Relaxed structures: Zr5Si3

In Zr5Si3, one Zr atom in 20 (8-fold site) was replaced by Mo, Ag or Bi. All runs used one cell of 32 atoms, in which the atoms and the lattice relaxed.

Zr5Si3 (P63/mcm), relaxed in r2SCAN+SOC:
{"group": "P6_3/mcm", "cell": {"a": 7.995, "c": 5.572}, "sites": [["Si", "6g", 0, 0.3887, 0.75], ["Zr", "4d", "1/3", "2/3", 0], ["Zr", "6g", 0, 0.2546, 0.25]]}

Mo substituting for Zr (8-fold site) in Zr5Si3 (P63/mcm), 1 in 20, relaxed in r2SCAN:
{"group": "P312", "cell": {"a": 7.96, "c": 11.067}, "sites": [["Mo", "1c", "1/3", "2/3", 0], ["Si", "6l", 0.0007, 0.3891, 0.3737], ["Si", "6l", 0.0051, 0.3948, 0.8821], ["Zr", "1d", "1/3", "2/3", 0.5], ["Zr", "1e", "2/3", "1/3", 0], ["Zr", "1f", "2/3", "1/3", 0.5], ["Zr", "2h", "1/3", "2/3", 0.2445], ["Zr", "2i", "2/3", "1/3", 0.2483], ["Zr", "6l", 0.0001, 0.2548, 0.6258], ["Zr", "6l", 0.2537, 0.0007, 0.124]]}

Mo substituting for Zr (8-fold site) in Zr5Si3 (P63/mcm), 1 in 20, relaxed in PBEsol:
{"group": "P312", "cell": {"a": 7.897, "c": 10.95}, "sites": [["Mo", "1c", "1/3", "2/3", 0], ["Si", "6l", 0.0005, 0.39, 0.3739], ["Si", "6l", 0.0054, 0.3961, 0.8821], ["Zr", "1d", "1/3", "2/3", 0.5], ["Zr", "1e", "2/3", "1/3", 0], ["Zr", "1f", "2/3", "1/3", 0.5], ["Zr", "2h", "1/3", "2/3", 0.2452], ["Zr", "2i", "2/3", "1/3", 0.2483], ["Zr", "6l", 0.0003, 0.2537, 0.6258], ["Zr", "6l", 0.2525, 0.0008, 0.1243]]}

Mo substituting for Zr (8-fold site) in Zr5Si3 (P63/mcm), 1 in 20, relaxed in r2SCAN+SOC:
{"group": "P312", "cell": {"a": 7.96, "c": 11.067}, "sites": [["Mo", "1c", "1/3", "2/3", 0], ["Si", "6l", 0.0007, 0.389, 0.3737], ["Si", "6l", 0.0051, 0.3947, 0.8821], ["Zr", "1d", "1/3", "2/3", 0.5], ["Zr", "1e", "2/3", "1/3", 0], ["Zr", "1f", "2/3", "1/3", 0.5], ["Zr", "2h", "1/3", "2/3", 0.2445], ["Zr", "2i", "2/3", "1/3", 0.2484], ["Zr", "6l", 0.0001, 0.2548, 0.6259], ["Zr", "6l", 0.2537, 0.0007, 0.124]]}

Mo substituting for Zr (8-fold site) in Zr5Si3 (P63/mcm), 1 in 20, relaxed in HSE06:
{"group": "P312", "cell": {"a": 7.931, "c": 11.031}, "sites": [["Mo", "1c", "1/3", "2/3", 0], ["Si", "6l", 0.0009, 0.3897, 0.3737], ["Si", "6l", 0.005, 0.3949, 0.8819], ["Zr", "1d", "1/3", "2/3", 0.5], ["Zr", "1e", "2/3", "1/3", 0], ["Zr", "1f", "2/3", "1/3", 0.5], ["Zr", "2h", "1/3", "2/3", 0.2442], ["Zr", "2i", "2/3", "1/3", 0.2484], ["Zr", "6l", 0.2537, 0.0008, 0.1241], ["Zr", "6l", 0.2546, 0.0001, 0.6257]]}

Ag substituting for Zr (8-fold site) in Zr5Si3 (P63/mcm), 1 in 20, relaxed in r2SCAN:
{"group": "P312", "cell": {"a": 7.979, "c": 11.141}, "sites": [["Ag", "1c", "1/3", "2/3", 0], ["Si", "6l", 0.0015, 0.3897, 0.3751], ["Si", "6l", 0.3892, 0.0042, 0.8739], ["Zr", "1d", "1/3", "2/3", 0.5], ["Zr", "1e", "2/3", "1/3", 0], ["Zr", "1f", "2/3", "1/3", 0.5], ["Zr", "2h", "1/3", "2/3", 0.2488], ["Zr", "2i", "2/3", "1/3", 0.2513], ["Zr", "6l", 0.0013, 0.257, 0.1235], ["Zr", "6l", 0.2527, 0.0002, 0.6261]]}

Ag substituting for Zr (8-fold site) in Zr5Si3 (P63/mcm), 1 in 20, relaxed in PBEsol:
{"group": "P312", "cell": {"a": 7.913, "c": 11.019}, "sites": [["Ag", "1c", "1/3", "2/3", 0], ["Si", "6l", 0.0012, 0.3907, 0.375], ["Si", "6l", 0.3903, 0.0038, 0.8744], ["Zr", "1d", "1/3", "2/3", 0.5], ["Zr", "1e", "2/3", "1/3", 0], ["Zr", "1f", "2/3", "1/3", 0.5], ["Zr", "2h", "1/3", "2/3", 0.2492], ["Zr", "2i", "2/3", "1/3", 0.2511], ["Zr", "6l", 0.0001, 0.2518, 0.6263], ["Zr", "6l", 0.0013, 0.2558, 0.1236]]}

Ag substituting for Zr (8-fold site) in Zr5Si3 (P63/mcm), 1 in 20, relaxed in r2SCAN+SOC:
{"group": "P312", "cell": {"a": 7.978, "c": 11.143}, "sites": [["Ag", "1c", "1/3", "2/3", 0], ["Si", "6l", 0.0015, 0.3898, 0.3751], ["Si", "6l", 0.3893, 0.0042, 0.8739], ["Zr", "1d", "1/3", "2/3", 0.5], ["Zr", "1e", "2/3", "1/3", 0], ["Zr", "1f", "2/3", "1/3", 0.5], ["Zr", "2h", "1/3", "2/3", 0.2488], ["Zr", "2i", "2/3", "1/3", 0.2512], ["Zr", "6l", 0.0013, 0.2568, 0.1236], ["Zr", "6l", 0.2526, 0.0002, 0.6261]]}

Ag substituting for Zr (8-fold site) in Zr5Si3 (P63/mcm), 1 in 20, relaxed in HSE06:
{"group": "P312", "cell": {"a": 7.952, "c": 11.108}, "sites": [["Ag", "1c", "1/3", "2/3", 0], ["Si", "6l", 0.0016, 0.3902, 0.3751], ["Si", "6l", 0.39, 0.0044, 0.8737], ["Zr", "1d", "1/3", "2/3", 0.5], ["Zr", "1e", "2/3", "1/3", 0], ["Zr", "1f", "2/3", "1/3", 0.5], ["Zr", "2h", "1/3", "2/3", 0.2491], ["Zr", "2i", "2/3", "1/3", 0.2514], ["Zr", "6l", 0.0009, 0.2561, 0.1236], ["Zr", "6l", 0.2523, 0.0004, 0.626]]}

Bi substituting for Zr (8-fold site) in Zr5Si3 (P63/mcm), 1 in 20, relaxed in r2SCAN:
{"group": "P312", "cell": {"a": 8.032, "c": 11.184}, "sites": [["Bi", "1c", "1/3", "2/3", 0], ["Si", "6l", 0.0023, 0.3897, 0.3769], ["Si", "6l", 0.3911, 0.014, 0.8672], ["Zr", "1d", "1/3", "2/3", 0.5], ["Zr", "1e", "2/3", "1/3", 0], ["Zr", "1f", "2/3", "1/3", 0.5], ["Zr", "2h", "1/3", "2/3", 0.2449], ["Zr", "2i", "2/3", "1/3", 0.2534], ["Zr", "6l", 0.0009, 0.2536, 0.1266], ["Zr", "6l", 0.255, 0.0003, 0.6247]]}

Bi substituting for Zr (8-fold site) in Zr5Si3 (P63/mcm), 1 in 20, relaxed in PBEsol:
{"group": "P312", "cell": {"a": 7.965, "c": 11.067}, "sites": [["Bi", "1c", "1/3", "2/3", 0], ["Si", "6l", 0.0022, 0.3909, 0.3768], ["Si", "6l", 0.3925, 0.0136, 0.8671], ["Zr", "1d", "1/3", "2/3", 0.5], ["Zr", "1e", "2/3", "1/3", 0], ["Zr", "1f", "2/3", "1/3", 0.5], ["Zr", "2h", "1/3", "2/3", 0.2458], ["Zr", "2i", "2/3", "1/3", 0.2536], ["Zr", "6l", 0.0009, 0.2522, 0.1263], ["Zr", "6l", 0.2538, 0.0002, 0.6249]]}

Bi substituting for Zr (8-fold site) in Zr5Si3 (P63/mcm), 1 in 20, relaxed in r2SCAN+SOC:
{"group": "P312", "cell": {"a": 8.032, "c": 11.185}, "sites": [["Bi", "1c", "1/3", "2/3", 0], ["Si", "6l", 0.0024, 0.3898, 0.3769], ["Si", "6l", 0.3911, 0.0144, 0.8669], ["Zr", "1d", "1/3", "2/3", 0.5], ["Zr", "1e", "2/3", "1/3", 0], ["Zr", "1f", "2/3", "1/3", 0.5], ["Zr", "2h", "1/3", "2/3", 0.2446], ["Zr", "2i", "2/3", "1/3", 0.2536], ["Zr", "6l", 0.0011, 0.2538, 0.1265], ["Zr", "6l", 0.2548, 0.0003, 0.6247]]}

Bi substituting for Zr (8-fold site) in Zr5Si3 (P63/mcm), 1 in 20, relaxed in HSE06:
{"group": "P312", "cell": {"a": 8.002, "c": 11.143}, "sites": [["Bi", "1c", "1/3", "2/3", 0], ["Si", "6l", 0.0022, 0.3901, 0.3771], ["Si", "6l", 0.3917, 0.0139, 0.8673], ["Zr", "1d", "1/3", "2/3", 0.5], ["Zr", "1e", "2/3", "1/3", 0], ["Zr", "1f", "2/3", "1/3", 0.5], ["Zr", "2h", "1/3", "2/3", 0.2442], ["Zr", "2i", "2/3", "1/3", 0.2532], ["Zr", "6l", 0.0006, 0.2532, 0.1269], ["Zr", "6l", 0.2548, 0.0003, 0.6246]]}
